Relaxed structures: CsHI2

In CsHI2, every Cs atom was replaced by K, Rb or Tl. Each began in the structure of CsHI2, and the atoms and the lattice relaxed within its symmetry.

CsHI2 (C2/c), relaxed in rVV10 (our DFT code):
{"group": "C2/c", "cell": {"a": 11.798, "b": 6.067, "c": 11.274, "beta": 118.65}, "sites": [["Cs", "4d", 0.25, 0.25, 0.5], ["H", "4a", 0, 0, 0], ["I", "8f", 0.1185, 0.2267, 0.1153]]}

CsHI2 (C2/c), relaxed in LDA (VASP):
{"group": "C2/c", "cell": {"a": 11.447, "b": 5.858, "c": 11.124, "beta": 118.61}, "sites": [["Cs", "4c", 0.25, 0.25, 0], ["H", "4a", 0, 0, 0], ["I", "8f", 0.1205, 0.2279, 0.6194]]}

KHI2 (C2/c), relaxed in rVV10 (our DFT code):
{"group": "C2/c", "cell": {"a": 10.765, "b": 5.868, "c": 10.393, "beta": 115.05}, "sites": [["H", "4a", 0, 0, 0], ["I", "8f", 0.1245, 0.2301, 0.6213], ["K", "4c", 0.25, 0.25, 0]]}

KHI2 (C2/c), relaxed in LDA (VASP):
{"group": "C2/c", "cell": {"a": 10.441, "b": 5.665, "c": 10.236, "beta": 114.72}, "sites": [["H", "4a", 0, 0, 0], ["I", "8f", 0.126, 0.2323, 0.6243], ["K", "4c", 0.25, 0.25, 0]]}

RbHI2 (C2/c), relaxed in rVV10 (our DFT code):
{"group": "C2/c", "cell": {"a": 11.162, "b": 5.977, "c": 10.74, "beta": 116.5}, "sites": [["H", "4a", 0, 0, 0], ["I", "8f", 0.1222, 0.2283, 0.6182], ["Rb", "4c", 0.25, 0.25, 0]]}

RbHI2 (C2/c), relaxed in LDA (VASP):
{"group": "C2/c", "cell": {"a": 10.828, "b": 5.769, "c": 10.588, "beta": 116.31}, "sites": [["H", "4a", 0, 0, 0], ["I", "8f", 0.1239, 0.2299, 0.6219], ["Rb", "4c", 0.25, 0.25, 0]]}

TlHI2 (C2/c), unstable to distortion according to a learned potential, relaxed in rVV10 (our DFT code):
{"group": "C2/c", "cell": {"a": 10.81, "b": 5.856, "c": 10.304, "beta": 114.98}, "sites": [["H", "4a", 0, 0, 0], ["I", "8f", 0.1227, 0.2329, 0.6188], ["Tl", "4c", 0.25, 0.25, 0]]}

TlHI2 (C2/c), unstable to distortion according to a learned potential, relaxed in LDA (VASP):
{"group": "C2/c", "cell": {"a": 10.32, "b": 5.602, "c": 10.078, "beta": 114.05}, "sites": [["H", "4a", 0, 0, 0], ["I", "8f", 0.1247, 0.2362, 0.6237], ["Tl", "4c", 0.25, 0.25, 0]]}

RbHI2 (C2/c), held on the lattice of CsHI2, relaxed in r2SCAN+rVV10 (our DFT code):
{"group": "C2/c", "cell": {"a": 11.818, "b": 6.165, "c": 11.222, "beta": 118.41}, "sites": [["H", "4a", 0, 0, 0], ["I", "8f", 0.1186, 0.2163, 0.1157], ["Rb", "4d", 0.25, 0.25, 0.5]]}

RbHI2 (C2/c), held on the lattice of CsHI2, relaxed in rVV10 (our DFT code):
{"group": "C2/c", "cell": {"a": 11.821, "b": 6.043, "c": 11.278, "beta": 118.41}, "sites": [["H", "4a", 0, 0, 0], ["I", "8f", 0.1205, 0.2214, 0.6186], ["Rb", "4c", 0.25, 0.25, 0]]}

RbHI2 (C2/c), held on the lattice of CsHI2, relaxed in LDA (VASP):
{"group": "C2/c", "cell": {"a": 11.45, "b": 5.855, "c": 11.122, "beta": 118.57}, "sites": [["H", "4a", 0, 0, 0], ["I", "8f", 0.1226, 0.2229, 0.622], ["Rb", "4c", 0.25, 0.25, 0]]}
